Relaxed structures: Sn2SeS3

Biaxial strain was applied to Sn2SeS3 in the (0001) plane. Positive strain is tensile. Indices refer to the conventional cell of the ordered crystal (R-3m). On the cubic axes of the simpler crystal in which Se and S aren't told apart, (0001) is of the type {111}. The atoms and the rest of the lattice relaxed, so that the only stress is the imposed one.

Sn2SeS3 (R-3m), relaxed in SCAN+rVV10 (VASP):
{"group": "R-3m", "cell": {"a": 7.485, "c": 17.91}, "sites": [["S", "18h", 0.0119, 0.506, 0.2514], ["Se", "6c", 0, 0, 0.2435], ["Sn", "3b", 0, 0, 0.5], ["Sn", "9e", 0, 0.5, 0]]}

Sn2SeS3 (R-3m), -2.4% biaxial strain in the (0001) plane, relaxed in r2SCAN (our DFT code):
{"group": "R-3m", "cell": {"a": 7.344, "c": 18.214}, "sites": [["S", "18h", 0.0079, 0.504, 0.2515], ["Se", "6c", 0, 0, 0.2442], ["Sn", "3b", 0, 0, 0.5], ["Sn", "9e", 0, 0.5, 0]]}

Sn2SeS3 (R-3m), -2.4% biaxial strain in the (0001) plane, relaxed in PBEsol (our DFT code):
{"group": "R-3m", "cell": {"a": 7.29, "c": 18.05}, "sites": [["S", "18h", 0.004, 0.502, 0.251], ["Se", "6c", 0, 0, 0.2424], ["Sn", "3b", 0, 0, 0.5], ["Sn", "9e", 0, 0.5, 0]]}

Sn2SeS3 (R-3m), -2.4% biaxial strain in the (0001) plane, relaxed in SCAN+rVV10 (VASP):
{"group": "R-3m", "cell": {"a": 7.305, "c": 18.107}, "sites": [["S", "18h", 0.006, 0.503, 0.2512], ["Se", "6c", 0, 0, 0.2432], ["Sn", "3b", 0, 0, 0.5], ["Sn", "9e", 0, 0.5, 0]]}

Sn2SeS3 (R-3m), -1.2% biaxial strain in the (0001) plane, relaxed in r2SCAN (our DFT code):
{"group": "R-3m", "cell": {"a": 7.434, "c": 18.123}, "sites": [["S", "18h", 0.0111, 0.5055, 0.2516], ["Se", "6c", 0, 0, 0.2444], ["Sn", "3b", 0, 0, 0.5], ["Sn", "9e", 0, 0.5, 0]]}

Sn2SeS3 (R-3m), -1.2% biaxial strain in the (0001) plane, relaxed in PBEsol (our DFT code):
{"group": "R-3m", "cell": {"a": 7.379, "c": 17.957}, "sites": [["S", "18h", 0.0073, 0.5037, 0.2511], ["Se", "6c", 0, 0, 0.2426], ["Sn", "3b", 0, 0, 0.5], ["Sn", "9e", 0, 0.5, 0]]}

Sn2SeS3 (R-3m), -1.2% biaxial strain in the (0001) plane, relaxed in SCAN+rVV10 (VASP):
{"group": "R-3m", "cell": {"a": 7.395, "c": 18.025}, "sites": [["S", "18h", 0.0092, 0.5046, 0.2513], ["Se", "6c", 0, 0, 0.2435], ["Sn", "3b", 0, 0, 0.5], ["Sn", "9e", 0, 0.5, 0]]}

Sn2SeS3 (R-3m), +1.2% biaxial strain in the (0001) plane, relaxed in r2SCAN (our DFT code):
{"group": "R-3m", "cell": {"a": 7.615, "c": 17.936}, "sites": [["S", "18h", 0.0173, 0.5086, 0.2518], ["Se", "6c", 0, 0, 0.2446], ["Sn", "3b", 0, 0, 0.5], ["Sn", "9e", 0, 0.5, 0]]}

Sn2SeS3 (R-3m), +1.2% biaxial strain in the (0001) plane, relaxed in PBEsol (our DFT code):
{"group": "R-3m", "cell": {"a": 7.559, "c": 17.764}, "sites": [["S", "18h", 0.0137, 0.5069, 0.2512], ["Se", "6c", 0, 0, 0.2429], ["Sn", "3b", 0, 0, 0.5], ["Sn", "9e", 0, 0.5, 0]]}

Sn2SeS3 (R-3m), +1.2% biaxial strain in the (0001) plane, relaxed in SCAN+rVV10 (VASP):
{"group": "R-3m", "cell": {"a": 7.574, "c": 17.789}, "sites": [["S", "18h", 0.0149, 0.5074, 0.2515], ["Se", "6c", 0, 0, 0.2435], ["Sn", "3b", 0, 0, 0.5], ["Sn", "9e", 0, 0.5, 0]]}

Sn2SeS3 (R-3m), +2.4% biaxial strain in the (0001) plane, relaxed in r2SCAN (our DFT code):
{"group": "R-3m", "cell": {"a": 7.705, "c": 17.839}, "sites": [["S", "18h", 0.0203, 0.5101, 0.2519], ["Se", "6c", 0, 0, 0.2446], ["Sn", "3b", 0, 0, 0.5], ["Sn", "9e", 0, 0.5, 0]]}

Sn2SeS3 (R-3m), +2.4% biaxial strain in the (0001) plane, relaxed in PBEsol (our DFT code):
{"group": "R-3m", "cell": {"a": 7.648, "c": 17.661}, "sites": [["S", "18h", 0.0169, 0.5084, 0.2513], ["Se", "6c", 0, 0, 0.243], ["Sn", "3b", 0, 0, 0.5], ["Sn", "9e", 0, 0.5, 0]]}

Sn2SeS3 (R-3m), +2.4% biaxial strain in the (0001) plane, relaxed in SCAN+rVV10 (VASP):
{"group": "R-3m", "cell": {"a": 7.664, "c": 17.681}, "sites": [["S", "18h", 0.0181, 0.509, 0.2515], ["Se", "6c", 0, 0, 0.2434], ["Sn", "3b", 0, 0, 0.5], ["Sn", "9e", 0, 0.5, 0]]}

Sn2SeS3 (R-3m), +2.4% biaxial strain in the (0001) plane, other dimensions held, relaxed in r2SCAN (our DFT code):
{"group": "R-3m", "cell": {"a": 7.705, "c": 18.03}, "sites": [["S", "18h", 0.021, 0.5105, 0.2521], ["Se", "6c", 0, 0, 0.2455], ["Sn", "3b", 0, 0, 0.5], ["Sn", "9e", 0, 0.5, 0]]}

Sn2SeS3 (R-3m), +2.4% biaxial strain in the (0001) plane, other dimensions held, relaxed in PBEsol (our DFT code):
{"group": "R-3m", "cell": {"a": 7.648, "c": 17.862}, "sites": [["S", "18h", 0.0177, 0.5088, 0.2516], ["Se", "6c", 0, 0, 0.244], ["Sn", "3b", 0, 0, 0.5], ["Sn", "9e", 0, 0.5, 0]]}

Sn2SeS3 (R-3m), +2.4% biaxial strain in the (0001) plane, other dimensions held, relaxed in SCAN+rVV10 (VASP):
{"group": "R-3m", "cell": {"a": 7.664, "c": 17.91}, "sites": [["S", "18h", 0.0189, 0.5095, 0.2518], ["Se", "6c", 0, 0, 0.2445], ["Sn", "3b", 0, 0, 0.5], ["Sn", "9e", 0, 0.5, 0]]}
